Trigonal BaCaIr3Rh from first principles

BaCaIr3Rh was modelled from Sr2Ir3Rh (R-3m) by replacing 50% of the Sr by Ca in an ordered pattern, then rearranging the Ca and Sr atoms into a pattern of space group R-3m, then replacing Sr by Ba.

How was it computed?
The geometry is from r2SCAN (VASP, 520 eV cutoff) under symmetry constraints. Values from PBEsol (VASP), the machine-learned potential PET-MAD-S 1.6 and SG4 (VASP) follow a separate relaxation.

Computing times, on virtual CPUs of a shared Intel Xeon server
Method | k-points | One run
r2SCAN (VASP) | 7×7×7 | 4.2 min on 6 CPUs
PBEsol (VASP) | 7×7×7 | 82 s on 12 CPUs
SG4 (VASP) | 7×7×7 | 2.6 min on 6 CPUs
LAK (VASP) | 7×7×7 | 4.7 min on 6 CPUs
PET-MAD-S 1.6 | n/a | under 1 s on 1 CPU
One run is the wall time to compute the 12-atom cell from scratch, at fixed geometry with those k-points, plus any analysis of its bands, orbitals and charges, which differs between methods.

SG4 is a GGA for solids, built on the semiclassical atom's expansion to fourth order. The density of states is a broadened average over interpolated bands, and can be 20% or more from the value at the Fermi level itself.

Where are the atoms?
data_BaCaIr3Rh
_symmetry_space_group_name_H-M 'R-3m'
_symmetry_Int_Tables_number 166
_cell_length_a 5.389
_cell_length_b 5.389
_cell_length_c 27.375
_cell_angle_alpha 90
_cell_angle_beta 90
_cell_angle_gamma 120
loop_
_atom_site_label
_atom_site_fract_x
_atom_site_fract_y
_atom_site_fract_z
Ca1 0 0 0.0607
Ba1 0 0 0.4369
Rh1 0 0 0.2509
Ir1 0 0.5 0.5
Ir2 0 0.5 0

What does the calculation predict?
Property | r2SCAN | PBEsol | PET-MAD-S 1.6 | SG4
Formation energy (eV/atom) | −0.287 | −0.204 | −0.290 | −0.151
Volume per atom (Å³) | 19.13 | 18.60 | 19.13 | 18.55
Bulk modulus (GPa) | n/a | n/a | 134 | n/a
Density of states within 0.4 eV of E_F (states/eV per atom) | 0.96 | 1.08 | n/a | 1.08

It has no band gap in r2SCAN, and the states at the Fermi level are mainly Ir d and Rh d.

What is known of its stability?
At 0 K, PET-MAD-S 1.6 finds no imaginary vibration in a supercell of 48 atoms.